Relaxed structures: Cu2ZnSnS4

In Cu2ZnSnS4, one Sn atom in 4 was replaced by Si, V or Ge. All runs used one cell of 32 atoms, in which the atoms and the lattice relaxed.

Cu2ZnSnS4 (Pmn21), relaxed in HISS:
{"group": "Pmn2_1", "cell": {"a": 7.617, "b": 6.647, "c": 6.308}, "sites": [["Cu", "4b", 0.2496, 0.8304, 0.5012], ["S", "2a", 0, 0.3274, 0.8675], ["S", "2a", 0, 0.6683, 0.3764], ["S", "4b", 0.2459, 0.1599, 0.3691], ["Sn", "2a", 0, 0.6652, 0.9963], ["Zn", "2a", 0, 0.336, 0.4958]]}

Si substituting for Sn in Cu2ZnSnS4 (Pmn21), 1 in 4, relaxed in HSE06:
32
Lattice="0 6.6227 6.2827 0 -6.6344 6.295 7.5825 -0.0059 6.2888" pbc="T T T"
Cu 1.865 1.134 3.064
Zn 0 -2.255 3.26
S 0 2.168 3.926
S 1.865 -1.021 3.974
Si 0 -4.412 6.319
Cu 1.88 -1.166 6.287
Cu 5.75 -1.082 6.28
Sn 0 2.198 6.335
Zn 3.822 2.23 6.303
S 1.744 -5.468 7.036
S 0 -2.384 7.031
S 3.828 -2.17 7.037
S 5.839 1.161 7.03
S 1.946 1.019 7.154
S 0 4.444 7.187
Zn 0 -2.291 9.405
Cu 5.717 1.128 9.353
Sn 3.791 4.403 9.445
Sn 3.791 -2.225 9.452
Cu 1.856 1.128 9.475
S 3.775 -4.496 10.244
S 1.828 -1.072 10.25
S 3.807 2.132 10.238
S 5.755 5.556 10.244
S 5.717 -1.027 10.263
S 0 2.188 10.439
Cu 5.702 -1.172 12.576
Cu 1.833 -1.088 12.569
Zn 3.761 2.224 12.592
S 3.755 -2.176 13.326
S 5.636 1.013 13.442
Cu 5.727 1.122 15.764

Si substituting for Sn in Cu2ZnSnS4 (Pmn21), 1 in 4, relaxed in PBEsol:
32
Lattice="0 6.505 6.2061 0 -6.5149 6.2165 7.4867 -0.0049 6.2113" pbc="T T T"
Cu 1.843 1.111 3.022
Zn 0 -2.207 3.212
S 0 2.114 3.82
S 1.813 -0.967 3.956
Si 0 -4.33 6.24
Cu 1.859 -1.139 6.208
Cu 5.671 -1.054 6.203
Zn 3.758 2.177 6.223
Sn 0 2.171 6.251
S 0 -2.28 6.935
S 3.782 -2.109 6.895
S 1.751 -5.394 6.974
S 5.735 1.116 6.968
S 1.942 0.963 7.104
S 0 4.442 7.096
Cu 5.643 1.106 9.234
Zn 0 -2.232 9.278
Sn 3.746 -2.194 9.333
Sn 3.741 4.316 9.328
Cu 1.831 1.103 9.361
S 3.726 -4.49 10.117
S 3.76 2.02 10.112
S 1.778 -1.021 10.158
S 5.674 -0.972 10.167
S 5.709 5.489 10.153
S 0 2.129 10.267
Cu 1.815 -1.059 12.414
Cu 5.628 -1.144 12.419
Zn 3.729 2.172 12.435
S 3.704 -2.114 13.106
S 5.545 0.958 13.316
Cu 5.655 1.098 15.572

Si substituting for Sn in Cu2ZnSnS4 (Pmn21), 1 in 4, relaxed in r2SCAN:
32
Lattice="0 6.5612 6.2516 0 -6.5719 6.2629 7.5325 -0.0054 6.2572" pbc="T T T"
Cu 1.852 1.118 3.045
Zn 0 -2.225 3.237
S 0 2.142 3.872
S 1.836 -0.991 3.974
Cu 5.708 -1.063 6.246
Si 0 -4.367 6.286
Cu 1.872 -1.147 6.25
Sn 0 2.186 6.299
Zn 3.788 2.197 6.269
S 1.748 -5.428 7.017
S 0 -2.327 6.991
S 3.805 -2.139 6.969
S 5.785 1.138 7.011
S 1.945 0.987 7.144
S 0 4.45 7.151
Cu 5.681 1.113 9.302
Zn 0 -2.256 9.351
Sn 3.768 -2.21 9.401
Cu 1.842 1.109 9.428
Sn 3.765 4.356 9.395
S 3.75 -4.5 10.194
S 1.799 -1.044 10.221
S 5.697 -0.997 10.232
S 3.783 2.067 10.188
S 5.733 5.522 10.216
S 0 2.16 10.366
Cu 5.66 -1.153 12.508
Cu 1.824 -1.068 12.503
Zn 3.744 2.192 12.526
S 3.728 -2.145 13.226
S 5.587 0.982 13.401
Cu 5.691 1.104 15.685

Si substituting for Sn in Cu2ZnSnS4 (Pmn21), 1 in 4, relaxed in HISS:
32
Lattice="0 6.5996 6.258 0 -6.61 6.2689 7.5429 -0.0052 6.2634" pbc="T T T"
Cu 1.856 1.127 3.053
Zn 0 -2.247 3.243
S 0 2.17 3.924
S 1.859 -1.029 3.95
Si 0 -4.394 6.293
Cu 1.869 -1.159 6.261
Cu 5.718 -1.077 6.254
Sn 0 2.19 6.309
Zn 3.805 2.221 6.278
S 1.734 -5.441 7.003
S 0 -2.383 7.01
S 3.806 -2.173 7.022
S 5.809 1.163 6.997
S 1.933 1.027 7.115
S 0 4.412 7.16
Cu 5.686 1.122 9.317
Zn 0 -2.282 9.368
Sn 3.771 -2.215 9.413
Cu 1.846 1.124 9.434
Sn 3.772 4.39 9.408
S 3.756 -4.462 10.208
S 1.823 -1.077 10.2
S 5.684 -1.034 10.214
S 3.787 2.143 10.202
S 5.72 5.528 10.194
S 0 2.191 10.403
Cu 5.674 -1.164 12.525
Cu 1.825 -1.082 12.517
Zn 3.738 2.216 12.541
S 3.737 -2.178 13.285
S 5.609 1.022 13.378
Cu 5.697 1.119 15.697

V substituting for Sn in Cu2ZnSnS4 (Pmn21), 1 in 4, spin-polarized, relaxed in HSE06:
32
Lattice="0 6.6116 6.2906 0 -6.6355 6.3155 7.619 -0.0119 6.3031" pbc="T T T"
Cu 1.893 1.105 3.085
Zn 0 -2.285 3.229
S 0 2.172 3.909
S 1.864 -1.049 3.986
V 0 -4.45 6.349
Cu 1.863 -1.168 6.309
Cu 5.734 -1.08 6.32
Sn 0 2.211 6.319
Zn 3.815 2.214 6.318
S 1.852 -5.487 7.084
S 0 -2.342 7.097
S 3.819 -2.175 7.064
S 1.933 1.024 7.146
S 5.767 1.136 7.071
S 0 4.461 7.163
Zn 0 -2.254 9.446
Cu 5.726 1.093 9.388
Sn 3.807 -2.23 9.481
Cu 1.863 1.119 9.461
Sn 3.812 4.393 9.469
S 3.803 -4.503 10.271
S 1.854 -1.067 10.297
S 5.755 -1.061 10.289
S 3.816 2.121 10.259
S 5.765 5.556 10.284
S 0 2.156 10.393
Cu 5.756 -1.18 12.613
Cu 1.885 -1.092 12.624
Zn 3.804 2.202 12.621
S 3.8 -2.187 13.367
S 5.686 1.013 13.449
Cu 5.756 1.107 15.764

V substituting for Sn in Cu2ZnSnS4 (Pmn21), 1 in 4, spin-polarized, relaxed in PBEsol:
32
Lattice="0 6.4924 6.2091 0 -6.5223 6.2404 7.5132 -0.0149 6.2247" pbc="T T T"
Cu 1.871 1.078 3.044
Zn 0 -2.247 3.178
S 0 2.12 3.792
S 1.805 -0.998 3.97
Cu 1.839 -1.144 6.233
Cu 5.647 -1.056 6.244
Zn 3.764 2.148 6.242
Sn 0 2.18 6.225
V 0 -4.37 6.27
S 3.766 -2.125 6.921
S 1.835 -5.421 7.028
S 0 -2.252 6.988
S 5.678 1.086 7.012
S 1.927 0.967 7.096
S 0 4.455 7.069
Zn 0 -2.196 9.305
Cu 1.833 1.095 9.346
Cu 5.642 1.063 9.269
Sn 3.758 4.305 9.348
Sn 3.755 -2.202 9.363
S 3.75 -4.501 10.148
S 3.763 2.006 10.133
S 1.799 -1.016 10.204
S 5.708 -1.013 10.194
S 0 2.097 10.231
S 5.715 5.491 10.188
Cu 5.674 -1.159 12.457
Cu 1.866 -1.07 12.468
Zn 3.75 2.133 12.467
S 3.747 -2.14 13.146
S 5.586 0.952 13.321
Cu 5.68 1.08 15.571

V substituting for Sn in Cu2ZnSnS4 (Pmn21), 1 in 4, spin-polarized, relaxed in r2SCAN:
32
Lattice="0 6.5583 6.2609 0 -6.5853 6.2892 7.5659 -0.0135 6.275" pbc="T T T"
Cu 1.882 1.087 3.067
Zn 0 -2.264 3.203
S 0 2.153 3.85
S 1.832 -1.023 3.99
V 0 -4.406 6.319
Cu 1.851 -1.154 6.285
Cu 5.685 -1.062 6.293
Sn 0 2.199 6.279
Zn 3.796 2.171 6.293
S 3.792 -2.159 7
S 1.855 -5.474 7.08
S 0 -2.271 7.059
S 1.932 0.995 7.138
S 5.711 1.098 7.066
S 0 4.469 7.125
Cu 5.684 1.073 9.342
Zn 0 -2.217 9.388
Sn 3.781 -2.22 9.437
Cu 1.845 1.109 9.42
Sn 3.785 4.351 9.423
S 3.777 -4.513 10.232
S 3.789 2.059 10.217
S 1.825 -1.039 10.273
S 5.734 -1.037 10.265
S 0 2.131 10.308
S 5.741 5.533 10.259
Cu 5.715 -1.168 12.56
Cu 1.881 -1.076 12.568
Zn 3.77 2.158 12.568
S 3.774 -2.172 13.275
S 5.633 0.982 13.413
Cu 5.721 1.095 15.695

V substituting for Sn in Cu2ZnSnS4 (Pmn21), 1 in 4, spin-polarized, relaxed in HISS:
32
Lattice="0 6.5912 6.2703 0 -6.6091 6.289 7.5853 -0.0089 6.2796" pbc="T T T"
Cu 1.883 1.103 3.08
Zn 0 -2.269 3.215
S 0 2.174 3.914
S 1.861 -1.054 3.962
V 0 -4.43 6.323
Cu 1.86 -1.158 6.281
Cu 5.71 -1.077 6.292
Sn 0 2.203 6.301
Zn 3.796 2.213 6.293
S 3.805 -2.173 7.05
S 5.739 1.142 7.041
S 1.846 -5.458 7.051
S 0 -2.336 7.081
S 1.923 1.034 7.111
S 0 4.432 7.143
Zn 0 -2.244 9.416
Sn 3.79 -2.218 9.444
Cu 1.861 1.116 9.423
Cu 5.702 1.094 9.36
Sn 3.795 4.382 9.434
S 3.786 -4.466 10.237
S 1.85 -1.071 10.247
S 5.724 -1.063 10.241
S 3.8 2.134 10.227
S 5.735 5.53 10.238
S 0 2.163 10.357
Cu 5.725 -1.167 12.561
Cu 1.875 -1.086 12.572
Zn 3.789 2.204 12.573
S 3.781 -2.182 13.33
S 5.662 1.025 13.391
Cu 5.724 1.107 15.703

Ge substituting for Sn in Cu2ZnSnS4 (Pmn21), 1 in 4, relaxed in HSE06:
32
Lattice="0 6.6398 6.2993 0 -6.6466 6.3064 7.6086 -0.0034 6.3028" pbc="T T T"
Cu 1.878 1.134 3.091
Zn 0 -2.25 3.238
S 0 2.179 3.929
S 1.871 -1.032 3.984
Ge 0 -4.419 6.328
Cu 1.888 -1.155 6.303
Cu 5.746 -1.095 6.297
Sn 0 2.21 6.343
Zn 3.826 2.234 6.321
S 1.816 -5.522 7.081
S 0 -2.304 7.074
S 3.83 -2.18 7.057
S 5.793 1.122 7.078
S 1.948 1.031 7.16
S 0 4.464 7.179
Zn 0 -2.275 9.445
Cu 5.73 1.13 9.394
Sn 3.804 -2.228 9.474
Cu 1.872 1.133 9.482
Sn 3.804 4.415 9.47
S 3.792 -4.499 10.272
S 1.845 -1.067 10.277
S 5.737 -1.036 10.287
S 3.817 2.144 10.268
S 5.763 5.576 10.273
S 0 2.191 10.371
Cu 5.72 -1.159 12.606
Cu 1.863 -1.098 12.6
Zn 3.782 2.231 12.624
S 3.778 -2.183 13.36
S 5.66 1.028 13.463
Cu 5.737 1.13 15.785

Ge substituting for Sn in Cu2ZnSnS4 (Pmn21), 1 in 4, relaxed in PBEsol:
32
Lattice="0 6.5259 6.223 0 -6.5309 6.2282 7.5135 -0.0025 6.2256" pbc="T T T"
Cu 1.855 1.108 3.051
Zn 0 -2.203 3.189
S 0 2.126 3.822
S 1.819 -0.98 3.968
Ge 0 -4.336 6.247
Cu 1.865 -1.126 6.227
Cu 5.667 -1.067 6.222
Zn 3.77 2.182 6.241
Sn 0 2.184 6.259
S 3.782 -2.122 6.914
S 1.826 -5.457 7.024
S 0 -2.191 6.982
S 5.687 1.071 7.021
S 1.948 0.978 7.109
S 0 4.464 7.087
Zn 0 -2.217 9.32
Cu 5.658 1.106 9.277
Sn 3.758 -2.198 9.355
Cu 1.847 1.109 9.367
Sn 3.756 4.33 9.353
S 3.743 -4.495 10.145
S 3.77 2.033 10.142
S 1.796 -1.014 10.186
S 5.694 -0.983 10.193
S 0 2.133 10.189
S 5.718 5.514 10.184
Cu 1.846 -1.069 12.448
Cu 5.648 -1.128 12.453
Zn 3.743 2.18 12.467
S 3.731 -2.124 13.14
S 5.566 0.976 13.334
Cu 5.666 1.106 15.593

Ge substituting for Sn in Cu2ZnSnS4 (Pmn21), 1 in 4, relaxed in r2SCAN:
32
Lattice="0 6.5804 6.2683 0 -6.5862 6.2743 7.5584 -0.0029 6.2713" pbc="T T T"
Cu 1.864 1.116 3.071
Zn 0 -2.221 3.216
S 0 2.153 3.875
S 1.842 -1.004 3.986
Ge 0 -4.374 6.294
Cu 1.876 -1.136 6.27
Cu 5.703 -1.073 6.265
Sn 0 2.198 6.306
Zn 3.797 2.201 6.286
S 0 -2.24 7.037
S 3.805 -2.151 6.988
S 1.822 -5.488 7.066
S 1.95 1.001 7.149
S 5.736 1.095 7.063
S 0 4.471 7.143
Cu 5.695 1.113 9.342
Zn 0 -2.24 9.391
Sn 3.779 -2.214 9.423
Cu 1.855 1.116 9.434
Sn 3.779 4.369 9.42
S 3.766 -4.504 10.221
S 1.817 -1.038 10.249
S 3.793 2.079 10.218
S 5.741 5.545 10.246
S 5.717 -1.007 10.257
S 0 2.162 10.289
Cu 1.855 -1.076 12.537
Cu 5.682 -1.139 12.541
Zn 3.761 2.198 12.558
S 3.753 -2.154 13.259
S 5.608 0.998 13.42
Cu 5.703 1.113 15.705

Ge substituting for Sn in Cu2ZnSnS4 (Pmn21), 1 in 4, relaxed in HISS:
32
Lattice="0 6.6147 6.2729 0 -6.621 6.2795 7.5668 -0.0031 6.2762" pbc="T T T"
Cu 1.868 1.128 3.078
Zn 0 -2.241 3.224
S 0 2.18 3.926
S 1.865 -1.039 3.959
Ge 0 -4.401 6.301
Cu 1.878 -1.149 6.276
Cu 5.715 -1.089 6.269
Sn 0 2.2 6.316
Zn 3.807 2.225 6.294
S 1.801 -5.49 7.044
S 3.809 -2.182 7.04
S 5.765 1.128 7.041
S 0 -2.309 7.051
S 1.935 1.038 7.121
S 0 4.429 7.153
Zn 0 -2.267 9.405
Sn 3.783 -2.218 9.434
Cu 1.862 1.128 9.441
Cu 5.698 1.125 9.355
Sn 3.784 4.4 9.43
S 3.771 -4.464 10.233
S 1.839 -1.072 10.225
S 5.702 -1.042 10.235
S 3.796 2.154 10.23
S 5.728 5.545 10.222
S 0 2.193 10.34
Cu 1.852 -1.092 12.545
Cu 5.689 -1.153 12.552
Zn 3.759 2.222 12.57
S 3.758 -2.185 13.316
S 5.632 1.035 13.397
Cu 5.705 1.125 15.717
